Relaxed structures: AgGa6Sn

In AgGa6Sn, every Ga atom was replaced by Al, Cd or In. Each began in the structure of AgGa6Sn, and the atoms and the lattice relaxed within its symmetry.

AgGa6Sn (P4/mmm), relaxed in PBEsol (VASP):
{"group": "P4/mmm", "cell": {"a": 4.319, "c": 8.017}, "sites": [["Ag", "1a", 0, 0, 0], ["Ga", "1c", 0.5, 0.5, 0], ["Ga", "1d", 0.5, 0.5, 0.5], ["Ga", "4i", 0, 0.5, 0.2315], ["Sn", "1b", 0, 0, 0.5]]}

AgGa6Sn (P4/mmm), relaxed in GAM (VASP):
{"group": "P4/mmm", "cell": {"a": 4.365, "c": 8.096}, "sites": [["Ag", "1a", 0, 0, 0], ["Ga", "1c", 0.5, 0.5, 0], ["Ga", "1d", 0.5, 0.5, 0.5], ["Ga", "4i", 0, 0.5, 0.2379], ["Sn", "1b", 0, 0, 0.5]]}

AgAl6Sn (P4/mmm), relaxed in PBEsol (VASP):
{"group": "P4/mmm", "cell": {"a": 4.201, "c": 7.992}, "sites": [["Ag", "1a", 0, 0, 0], ["Al", "1c", 0.5, 0.5, 0], ["Al", "1d", 0.5, 0.5, 0.5], ["Al", "4i", 0, 0.5, 0.236], ["Sn", "1b", 0, 0, 0.5]]}

AgAl6Sn (P4/mmm), relaxed in GAM (VASP):
{"group": "P4/mmm", "cell": {"a": 4.14, "c": 7.95}, "sites": [["Ag", "1a", 0, 0, 0], ["Al", "1c", 0.5, 0.5, 0], ["Al", "1d", 0.5, 0.5, 0.5], ["Al", "4i", 0, 0.5, 0.2414], ["Sn", "1b", 0, 0, 0.5]]}

AgCd6Sn (P4/mmm), relaxed in PBEsol (VASP):
{"group": "P4/mmm", "cell": {"a": 4.355, "c": 8.864}, "sites": [["Ag", "1a", 0, 0, 0], ["Cd", "1c", 0.5, 0.5, 0], ["Cd", "1d", 0.5, 0.5, 0.5], ["Cd", "4i", 0, 0.5, 0.233], ["Sn", "1b", 0, 0, 0.5]]}

AgCd6Sn (P4/mmm), relaxed in GAM (VASP):
{"group": "P4/mmm", "cell": {"a": 4.519, "c": 9.172}, "sites": [["Ag", "1a", 0, 0, 0], ["Cd", "1c", 0.5, 0.5, 0], ["Cd", "1d", 0.5, 0.5, 0.5], ["Cd", "4i", 0, 0.5, 0.2381], ["Sn", "1b", 0, 0, 0.5]]}

AgIn6Sn (P4/mmm), relaxed in PBEsol (VASP):
{"group": "P4/mmm", "cell": {"a": 4.691, "c": 8.81}, "sites": [["Ag", "1a", 0, 0, 0], ["In", "1c", 0.5, 0.5, 0], ["In", "1d", 0.5, 0.5, 0.5], ["In", "4i", 0, 0.5, 0.2358], ["Sn", "1b", 0, 0, 0.5]]}

AgIn6Sn (P4/mmm), relaxed in GAM (VASP):
{"group": "P4/mmm", "cell": {"a": 4.808, "c": 9.036}, "sites": [["Ag", "1a", 0, 0, 0], ["In", "1c", 0.5, 0.5, 0], ["In", "1d", 0.5, 0.5, 0.5], ["In", "4i", 0, 0.5, 0.2406], ["Sn", "1b", 0, 0, 0.5]]}

AgAl6Sn (P4/mmm), held on the lattice of AgGa6Sn, relaxed in r2SCAN (VASP):
{"group": "P4/mmm", "cell": {"a": 4.338, "c": 8.088}, "sites": [["Ag", "1a", 0, 0, 0], ["Al", "1c", 0.5, 0.5, 0], ["Al", "1d", 0.5, 0.5, 0.5], ["Al", "4i", 0, 0.5, 0.2361], ["Sn", "1b", 0, 0, 0.5]]}

AgAl6Sn (P4/mmm), held on the lattice of AgGa6Sn, relaxed in PBEsol (VASP):
{"group": "P4/mmm", "cell": {"a": 4.318, "c": 8.021}, "sites": [["Ag", "1a", 0, 0, 0], ["Al", "1c", 0.5, 0.5, 0], ["Al", "1d", 0.5, 0.5, 0.5], ["Al", "4i", 0, 0.5, 0.2356], ["Sn", "1b", 0, 0, 0.5]]}

AgAl6Sn (P4/mmm), held on the lattice of AgGa6Sn, relaxed in GAM (VASP):
{"group": "P4/mmm", "cell": {"a": 4.365, "c": 8.097}, "sites": [["Ag", "1a", 0, 0, 0], ["Al", "1c", 0.5, 0.5, 0], ["Al", "1d", 0.5, 0.5, 0.5], ["Al", "4i", 0, 0.5, 0.2406], ["Sn", "1b", 0, 0, 0.5]]}
